Relaxed structures: TaFeNi2

The crystal structure of TaFeNi2 was changed from Amm2 to P4/mmm or I4/mmm. The composition was held, and the atoms and the lattice relaxed within each structure's symmetry.

TaFeNi2 (Amm2), spin-polarized, relaxed in PBEsol (VASP):
{"group": "Amm2", "cell": {"a": 4.154, "b": 5.141, "c": 8.865}, "sites": [["Fe", "4d", 0, 0.2413, 0.2415], ["Ni", "2a", 0, 0, 0.4802], ["Ni", "2b", 0.5, 0, 0.1634], ["Ni", "4e", 0.5, 0.2396, 0.4015], ["Ta", "2a", 0, 0, 0.9887], ["Ta", "2b", 0.5, 0, 0.6556]]}

TaFeNi2 (Amm2), spin-polarized, relaxed in BEEF-vdW (VASP):
{"group": "Amm2", "cell": {"a": 4.23, "b": 5.204, "c": 9.057}, "sites": [["Fe", "4d", 0, 0.2454, 0.242], ["Ni", "2a", 0, 0, 0.4797], ["Ni", "2b", 0.5, 0, 0.1637], ["Ni", "4e", 0.5, 0.242, 0.4009], ["Ta", "2a", 0, 0, 0.9917], ["Ta", "2b", 0.5, 0, 0.6528]]}

TaFeNi2 (P4/mmm), spin-polarized, relaxed in BEEF-vdW (VASP):
{"group": "P4/mmm", "cell": {"a": 3.623, "c": 3.801}, "sites": [["Fe", "1c", 0.5, 0.5, 0], ["Ni", "2e", 0, 0.5, 0.5], ["Ta", "1a", 0, 0, 0]]}

TaFeNi2 (I4/mmm), spin-polarized, relaxed in PBEsol (VASP):
{"group": "I4/mmm", "cell": {"a": 3.582, "c": 7.483}, "sites": [["Fe", "2b", 0, 0, 0.5], ["Ni", "4d", 0, 0.5, 0.25], ["Ta", "2a", 0, 0, 0]]}

TaFeNi2 (I4/mmm), spin-polarized, relaxed in BEEF-vdW (VASP):
{"group": "I4/mmm", "cell": {"a": 3.652, "c": 7.591}, "sites": [["Fe", "2b", 0, 0, 0.5], ["Ni", "4d", 0, 0.5, 0.25], ["Ta", "2a", 0, 0, 0]]}
